Relaxed structures: VB2

In VB2, one V atom in 8 was replaced by Ti, Mn or Fe. All runs used one cell of 24 atoms, in which the atoms and the lattice relaxed.

Ti substituting for V in VB2 (P6/mmm), 1 in 8, relaxed in PBE (GPAW):
{"group": "P6/mmm", "cell": {"a": 6.007, "c": 6.119}, "sites": [["B", "4h", "1/3", "2/3", 0.251], ["B", "12o", 0.167, 0.3341, 0.2517], ["Ti", "1a", 0, 0, 0], ["V", "1b", 0, 0, 0.5], ["V", "3f", 0, 0.5, 0], ["V", "3g", 0, 0.5, 0.5]]}

Ti substituting for V in VB2 (P6/mmm), 1 in 8, relaxed in r2SCAN+rVV10 (our DFT code):
{"group": "P6/mmm", "cell": {"a": 5.977, "c": 6.061}, "sites": [["B", "4h", "1/3", "2/3", 0.2508], ["B", "12o", 0.1671, 0.3342, 0.2519], ["Ti", "1a", 0, 0, 0], ["V", "1b", 0, 0, 0.5], ["V", "3f", 0, 0.5, 0], ["V", "3g", 0, 0.5, 0.5]]}

Mn substituting for V in VB2 (P6/mmm), 1 in 8, spin-polarized, relaxed in PBE (GPAW):
{"group": "P6/mmm", "cell": {"a": 5.991, "c": 6.078}, "sites": [["B", "4h", "1/3", "2/3", 0.2485], ["B", "12o", 0.1663, 0.3325, 0.2499], ["Mn", "1a", 0, 0, 0], ["V", "1b", 0, 0, 0.5], ["V", "3f", 0, 0.5, 0], ["V", "3g", 0, 0.5, 0.5]]}

Mn substituting for V in VB2 (P6/mmm), 1 in 8, spin-polarized, relaxed in r2SCAN+rVV10 (our DFT code) (doubtful):
{"group": "P6/mmm", "cell": {"a": 5.975, "c": 6.023}, "sites": [["B", "4h", "1/3", "2/3", 0.2484], ["B", "12o", 0.1665, 0.3331, 0.2505], ["Mn", "1a", 0, 0, 0], ["V", "1b", 0, 0, 0.5], ["V", "3f", 0, 0.5, 0], ["V", "3g", 0, 0.5, 0.5]]}

Fe substituting for V in VB2 (P6/mmm), 1 in 8, spin-polarized, relaxed in PBE (GPAW):
{"group": "P6/mmm", "cell": {"a": 5.999, "c": 6.061}, "sites": [["B", "4h", "1/3", "2/3", 0.2481], ["B", "12o", 0.1664, 0.3327, 0.2497], ["Fe", "1a", 0, 0, 0], ["V", "1b", 0, 0, 0.5], ["V", "3f", 0, 0.5, 0], ["V", "3g", 0, 0.5, 0.5]]}

Fe substituting for V in VB2 (P6/mmm), 1 in 8, spin-polarized, relaxed in r2SCAN+rVV10 (our DFT code) (doubtful):
{"group": "P6/mmm", "cell": {"a": 5.972, "c": 6.02}, "sites": [["B", "4h", "1/3", "2/3", 0.2487], ["B", "12o", 0.1666, 0.3333, 0.2506], ["Fe", "1a", 0, 0, 0], ["V", "1b", 0, 0, 0.5], ["V", "3f", 0, 0.5, 0], ["V", "3g", 0, 0.5, 0.5]]}
